Crystal record: Hf3ZrAl12 (Amm2)

Hf3ZrAl12 was built from ZrAl3 (I4/mmm) by replacing 75% of the Zr by Hf in an ordered pattern.

Method
Structure relaxed by r2SCAN in the program VASP. Relaxed separately: the machine-learned potential SevenNet-0.

Computing times, on virtual CPUs of a shared server
Method | k-points | Work | Runs | Total CPU time
r2SCAN (VASP) | 6×6×6 | 5 cells of 16 atoms, relaxed | 23 | 2.7 h
SCAN (VASP) | 6×6×6 | 5 cells of 16 atoms, fixed geometry | 10 | 2.6 h
SevenNet-0 | n/a | 5 cells of 16 atoms, relaxed, some with phonons and elastic constants | 203 | 2 min
This crystal was computed as one of a series. A total includes any relaxation, mostly from another method's geometry, and further runs for band edges, spin states, other properties or references, whose cells and meshes can differ.

The density of states is a broadened average over interpolated bands, and can be 20% or more from the value at the Fermi level itself. The k-mesh alone can make changes of about 3% in the density of states, so its trend here is hardly resolved.

Structure
Orthorhombic, Amm2 (No. 38), with a = 5.630 Å, b = 5.629 Å, c = 17.085 Å
Al 8f (0.251, 0.251, 0.0004), 8f (0.251, 0.249, 0.2495), 2b (1/2, 0, 0.8747), 2a (0, 0, 0.3746), 2a (0, 0, 0.6256), 2b (1/2, 0, 0.1252)
Hf 2b (1/2, 0, 0.6193), 2a (0, 0, 0.1188), 2b (1/2, 0, 0.3808)
Zr 2a (0, 0, 0.8812)

Stability
At 0 K, SevenNet-0 finds no imaginary vibration in a supercell of 64 atoms.

Properties
Property | r2SCAN | SevenNet-0
Formation energy (eV/atom) | −0.459 | −0.432
Volume per atom (Å³) | 16.92 | 17.26
Bulk modulus (GPa) | n/a | 102
Density of states within 0.4 eV of E_F (states/eV per atom) | 0.27 | n/a

It has no band gap in r2SCAN.